Crystal record: Cu3AgN4C4O4 (P-1)

Cu3AgN4C4O4 was derived from AgNCO (Cmcm) by replacing 75% of the Ag by Cu in an ordered pattern.

VASP relaxed the cell in rev-vdW-DF2, with PBE PAW potentials (C, N, O, Cu, Ag), a 520 eV cutoff, Gaussian smearing of 0.02 eV. That geometry also served for the hybrid HSE06+D3(BJ) (VASP) and TM (VASP).

Computing times, on virtual CPUs of a shared Intel Xeon server
Method | k-points | One run
rev-vdW-DF2 (VASP) | 5×4×4 | 3.7 min on 8 CPUs
TM (VASP) | 5×4×4 | 5.4 min on 6 CPUs
HSE06+D3(BJ) (VASP) | 3×3×3 | 6.8 min on 16 CPUs
One run is the wall time to compute the 16-atom cell from scratch, at fixed geometry with those k-points, plus any analysis of its bands, orbitals and charges, which differs between methods.

The cell's proportions changed by 31% as it relaxed. A machine-learned potential finds that this structure, once disturbed, distorts and gains at least 22 meV per atom. The formation energy's elemental references include diamond-cubic C. Optical values are for the mean permittivity over polarisations, from direct transitions, broadened by 0.1 eV or more, and lack excitons, local fields and phonons. They have a k-mesh of their own (8×6×6), which can leave them a few per cent off. For HSE06+D3(BJ) they come from the transitions of rev-vdW-DF2, all moved by the difference between the direct gaps, which can jump by a few tenths of an eV where that gap changes its k-point or its bands. The onset of absorption is not the band gap. In tests on known crystals, it was typically 23% too low in PBEsol and 8% too low in r2SCAN, but 9% too high with the hybrid HSE06. TM is Tao and Mo's meta-GGA, which comes from an expansion of the density matrix. TM typically makes a semiconductor's gap 1.0 eV too narrow.

The crystal is triclinic (P-1). Its primitive cell in POSCAR format:
Cu3AgN4C4O4
1.0
2.2419 -5.0195 -0.0161
4.4026 -0.0209 5.012
-4.5938 -0.0298 5.1701
C N O Cu Ag
4 4 4 3 1
Direct
0.7027 0.1781 0.0052
0.7015 0.698 0.5712
0.2985 0.802 0.9288
0.2973 0.3219 0.4948
0.4696 0.2338 0.9745
0.4651 0.7699 0.5006
0.5349 0.7301 0.9994
0.5304 0.2662 0.5255
0.2213 0.2938 0.9365
0.2206 0.8439 0.429
0.7794 0.6561 0.071
0.7787 0.2062 0.5635
0.0149 0.04 0.9433
0.9851 0.46 0.5567
0 0.75 0.75
0 0.25 0.25

In rev-vdW-DF2 it is unstable against its elements.

Property | Method and value
Band gap (eV) | rev-vdW-DF2 gives 1.80, HSE06+D3(BJ) gives 3.19, TM gives 1.86
Formation energy (eV/atom) | rev-vdW-DF2 gives 0.287
Volume per atom (Å³) | rev-vdW-DF2 gives 14.37
Onset of strong absorption (10 per μm), in eV | rev-vdW-DF2 gives 2.69, HSE06+D3(BJ) gives 3.86

In rev-vdW-DF2 the gap is indirect; the valence edge is mainly Cu d and O p.